Crystal record: ScGa2Al5N8 (P-42m)

ScGa2Al5N8 was modelled from InGa2Al5N8 (P-42m; itself made from GaAl3N4 by substitution) by replacing In by Sc.

VASP relaxed the cell in PBE, with PBE PAW potentials (N, Al, Sc_sv, Ga_d), a 520 eV cutoff, Gaussian smearing of 0.02 eV. That geometry also served for SCAN (VASP). A copy was also relaxed with the machine-learned potential PET-MAD-S 1.6.

Computing times, on virtual CPUs of a shared server
Method | k-points | One run
PBE (VASP) | 6×6×3 | 3.6 min on 1 CPU
SCAN (VASP) | 6×6×3 | 13 min on 1 CPU
PET-MAD-S 1.6 | n/a | under 1 s on 1 CPU
One run is the wall time to compute the 16-atom cell from scratch, at fixed geometry with those k-points, plus any analysis of its bands, orbitals and charges, which differs between methods.

The crystal is tetragonal (P-42m). Its primitive cell in extended XYZ format, in Å:
16
Lattice="-4.4894 0 0 0 -4.4894 0 0 0 9.0439" pbc="T T T"
N -1.158 -1.158 5.645
N -3.408 -1.082 7.784
N -3.331 -3.331 5.645
N -1.082 -3.408 7.784
N -1.082 -1.082 1.26
N -3.331 -1.158 3.399
N -3.408 -3.408 1.26
N -1.158 -3.331 3.399
Al 0 -2.245 6.714
Al -2.245 0 6.714
Al 0 -2.245 2.329
Al -2.245 -2.245 4.522
Al -2.245 0 2.329
Ga 0 0 0
Ga 0 0 4.522
Sc -2.245 -2.245 0

Method | Band gap (eV) | Formation energy (eV/atom) | Volume per atom (Å³) | Bulk modulus (GPa)
PBE | 3.18 | −1.152 | 11.39 | n/a
PET-MAD-S 1.6 | n/a | −1.394 | 11.14 | 190
SCAN | 3.65 | n/a | n/a | n/a

In PBE the gap is indirect; the valence edge is mainly N p; the conduction edge is mainly N s and Ga s.

At 0 K, PET-MAD-S 1.6 finds no imaginary vibration in a supercell of 64 atoms.